Relaxed structures from a DFT study of interstitial Ti in MoSi2 (P6222)

They can include metastable forms and reference structures, such as a clean host or a free molecule. Learned potentials proposed many of the starting structures, and made any amorphous part.

A periodic cell (Mo24Si48Ti), relaxed in DD-RSH-CAM:
73
Lattice="0 -7.9397 -6.5772 0 -7.9397 6.5772 -9.1679 0 -6.5772" pbc="T T T"
Si -8.076 -8.598 -10.963
Mo -8.042 -9.914 -8.802
Si -8.049 -7.281 -8.77
Mo -5.75 -5.976 -8.752
Si -5.704 -8.645 -8.709
Si -8.041 -4.603 -8.743
Si -7.074 -13.134 -6.731
Si -9.165 -14.602 -6.563
Si -6.87 -10.563 -6.602
Si -9.155 -9.243 -6.588
Si -4.58 -9.217 -6.597
Mo -6.875 -7.935 -6.575
Mo -2.284 -7.933 -6.557
Si -4.572 -6.643 -6.576
Si -6.893 -5.279 -6.59
Mo -4.572 -3.985 -6.553
Si -6.92 -2.656 -6.528
Ti -5.219 -13.579 -5.469
Mo -8.057 -13.87 -4.389
Si -3.531 -11.377 -4.422
Si -8.139 -11.147 -4.436
Mo -5.765 -9.867 -4.386
Mo -1.149 -9.925 -4.398
Si -8.033 -8.562 -4.375
Si -3.46 -8.647 -4.437
Si -5.719 -7.27 -4.389
Si -1.13 -7.284 -4.381
Mo -8.015 -5.953 -4.406
Mo -3.433 -5.947 -4.402
Si -5.748 -4.642 -4.395
Si -1.156 -4.62 -4.383
Si -8.029 -3.324 -4.391
Si -3.406 -3.318 -4.373
Mo -5.733 -2.032 -4.37
Si -5.756 -15.427 -4.227
Si -6.131 -12.241 -3.938
Si -3.312 -7.341 -2.37
Si -8.062 -4.607 -2.257
Si -3.397 -12.578 -2.179
Si -1.188 -11.267 -2.223
Mo -3.449 -9.956 -2.233
Mo -8.02 -9.907 -2.17
Si -5.722 -8.581 -2.215
Si -1.093 -8.617 -2.199
Si -8.038 -7.276 -2.17
Mo -5.764 -5.962 -2.209
Mo -1.15 -5.954 -2.188
Si -3.398 -4.609 -2.212
Si -5.814 -3.32 -2.239
Si -1.176 -3.306 -2.174
Mo -3.382 -1.942 -2.235
Si -3.446 -15.287 -2.148
Mo -1.072 -13.899 -2.138
Si -5.71 -11.108 -2.008
Si -4.482 -7.09 -0.418
Mo -4.572 -3.764 -0.204
Si -2.287 -13.214 -0.007
Mo -0.027 -11.866 -0.015
Si -2.269 -10.613 -0.013
Mo -6.861 -7.972 0.038
Mo -2.26 -8.005 -0.022
Si -0.007 -6.634 0.002
Si -2.43 -5.298 0.023
Mo 0.001 -3.969 0.009
Si -2.296 -2.67 0.011
Si -0.013 -1.302 -0.01
Si -4.562 -9.391 0.052
Mo -1.13 -9.927 2.181
Si -3.41 -8.599 2.208
Si -1.087 -7.3 2.216
Si -1.165 -4.644 2.173
Mo -3.249 -6.052 2.376
Si -1.122 -8.589 4.39

A periodic cell (Mo24Si48Ti, charge +4), relaxed in DD-RSH-CAM:
73
Lattice="0 -7.9397 -6.5772 0 -7.9397 6.5772 -9.1679 0 -6.5772" pbc="T T T"
Si -8.079 -8.592 -11.009
Si -4.536 -7.905 -9.79
Mo -8.086 -9.943 -8.787
Si -8.027 -7.272 -8.815
Si -8.052 -4.582 -8.786
Mo -5.725 -5.915 -8.75
Si -5.953 -8.928 -8.494
Si -6.899 -13.218 -6.639
Mo -4.621 -11.904 -6.607
Si -6.91 -10.644 -6.569
Mo -6.916 -7.922 -6.552
Si -6.929 -5.236 -6.612
Si -6.918 -2.65 -6.619
Si -4.568 -9.253 -6.529
Mo -2.302 -7.945 -6.546
Si -4.678 -6.599 -6.496
Ti -6.01 -15.006 -4.744
Mo -8.134 -13.843 -4.417
Si -5.774 -12.491 -4.361
Si -8.036 -11.242 -4.406
Si -3.433 -11.234 -4.444
Mo -5.751 -9.921 -4.413
Mo -1.161 -9.914 -4.415
Si -8.094 -8.579 -4.415
Si -3.47 -8.578 -4.385
Si -5.766 -7.289 -4.39
Si -1.159 -7.273 -4.405
Mo -8.072 -5.93 -4.425
Mo -3.469 -5.946 -4.404
Si -5.794 -4.625 -4.437
Si -1.191 -4.602 -4.386
Si -3.451 -3.384 -4.396
Si -8.042 -3.311 -4.426
Mo -5.745 -1.955 -4.427
Si -5.733 -8.583 -2.271
Si -8.124 -7.278 -2.275
Mo -5.767 -5.944 -2.263
Mo -1.148 -13.845 -2.215
Si -3.454 -12.425 -2.249
Si -5.8 -11.232 -2.198
Si -1.198 -11.237 -2.23
Mo -8.079 -9.918 -2.243
Mo -3.47 -9.906 -2.24
Si -1.133 -8.571 -2.241
Si -3.481 -7.278 -2.248
Mo -1.169 -5.93 -2.218
Si -8.032 -4.615 -2.229
Si -3.438 -4.616 -2.209
Si -5.789 -3.402 -2.241
Si -1.196 -3.306 -2.218
Mo -3.494 -2.006 -2.209
Si -3.277 -14.774 -1.83
Mo -6.959 -7.932 -0.181
Si -2.313 -10.605 -0.065
Si -4.677 -9.214 -0.101
Mo -2.283 -7.921 -0.088
Si -4.529 -6.582 -0.131
Si -0.051 -1.292 -0.052
Si -0.046 -14.564 -0.047
Si -2.317 -13.153 0.03
Mo -4.615 -11.872 -0.007
Mo -0.026 -11.906 -0.023
Si -0.036 -9.228 -0.037
Si -0.011 -6.621 -0.045
Si -2.312 -5.25 -0.03
Mo -0.024 -3.943 -0.031
Si -2.302 -2.667 -0.036
Si -3.317 -8.879 1.844
Mo -1.17 -9.92 2.143
Si -1.186 -4.597 2.146
Si -1.176 -7.262 2.15
Mo -3.448 -5.94 2.156
Si -1.2 -8.576 4.348

A periodic cell (Mo24Si48Ti, charge +3, net moment 1 μB), relaxed in DD-RSH-CAM:
73
Lattice="0 -7.9397 -6.5772 0 -7.9397 6.5772 -9.1679 0 -6.5772" pbc="T T T"
Si -8.107 -8.552 -11.015
Si -6.32 -8.466 -9.208
Mo -8.105 -9.929 -8.774
Mo -5.762 -5.941 -8.819
Si -7.999 -4.571 -8.771
Si -8.208 -7.177 -8.713
Si -4.759 -8.109 -7.798
Si -9.146 -14.54 -6.557
Si -6.889 -13.162 -6.565
Si -6.86 -10.544 -6.578
Mo -6.929 -7.902 -6.577
Si -6.887 -5.235 -6.579
Mo -9.145 -3.95 -6.558
Si -6.879 -2.639 -6.571
Si -9.167 -1.274 -6.572
Mo -4.579 -11.897 -6.529
Mo -2.262 -7.921 -6.537
Ti -4.538 -6.343 -6.333
Si -4.32 -9.514 -6.204
Si -5.687 -15.118 -4.495
Mo -8.052 -13.851 -4.38
Si -5.783 -12.513 -4.362
Si -8.017 -11.207 -4.384
Mo -1.149 -9.892 -4.38
Si -8.03 -8.556 -4.365
Si -5.735 -4.613 -4.351
Si -1.141 -4.573 -4.351
Si -8.012 -3.307 -4.383
Mo -5.744 -1.976 -4.423
Si -3.398 -11.252 -4.318
Mo -5.756 -9.911 -4.324
Si -3.42 -8.474 -4.284
Si -5.782 -7.259 -4.311
Si -1.125 -7.232 -4.344
Mo -8.029 -5.911 -4.342
Si -3.394 -3.252 -4.338
Mo -3.395 -5.869 -4.238
Si -3.146 -15.106 -2.362
Mo -1.114 -13.841 -2.184
Si -5.77 -11.215 -2.169
Si -1.202 -11.23 -2.173
Mo -8.027 -9.886 -2.164
Mo -3.442 -9.888 -2.18
Si -1.162 -8.575 -2.164
Si -5.711 -8.547 -2.161
Si -8.035 -7.245 -2.169
Mo -5.717 -5.902 -2.153
Si -7.972 -4.569 -2.172
Si -1.144 -3.279 -2.187
Si -5.734 -3.243 -2.174
Mo -3.38 -1.953 -2.164
Si -3.445 -12.554 -2.14
Si -3.46 -7.248 -2.13
Mo -1.148 -5.907 -2.147
Si -3.402 -4.551 -2.136
Si -2.25 -13.156 0.045
Mo -0.001 -11.869 0.02
Mo -4.576 -11.788 0.029
Si -2.274 -10.556 0.024
Si -4.589 -9.185 -0.005
Si -0.017 -9.206 0.027
Mo -6.879 -7.892 0.012
Mo -2.294 -7.902 0.033
Si -4.553 -6.602 -0.015
Si -2.284 -5.242 0.028
Si -2.192 -2.697 0.006
Si -0.006 -6.597 0.059
Mo -1.132 -9.877 2.213
Si -3.456 -8.588 2.188
Si -1.111 -7.259 2.2
Mo -3.436 -5.91 2.175
Si -1.142 -4.576 2.213
Si -1.064 -8.577 4.411
